Relaxed structures: MgZnO2

The crystal structure of MgZnO2 was changed from Cm to P3m1 or R-3m. The composition was held, and the atoms and the lattice relaxed within each structure's symmetry.

MgZnO2 (Cm), relaxed in LDA (VASP):
{"group": "Cm", "cell": {"a": 11.577, "b": 3.233, "c": 7.571, "beta": 103.97}, "sites": [["Mg", "2a", 0.274, 0.5, 0.5578], ["Mg", "2a", 0.3896, 0, 0.2828], ["Mg", "2a", 0.4447, 0, 0.8906], ["O", "2a", 0.0159, 0.5, 0.1514], ["O", "2a", 0.0723, 0.5, 0.7604], ["O", "2a", 0.1826, 0, 0.4826], ["O", "2a", 0.2403, 0, 0.0938], ["O", "2a", 0.3519, 0.5, 0.8163], ["O", "2a", 0.4018, 0.5, 0.4289], ["Zn", "2a", 0.0533, 0, 0.6096], ["Zn", "2a", 0.1109, 0, 0.2213], ["Zn", "2a", 0.2233, 0.5, 0.9439]]}
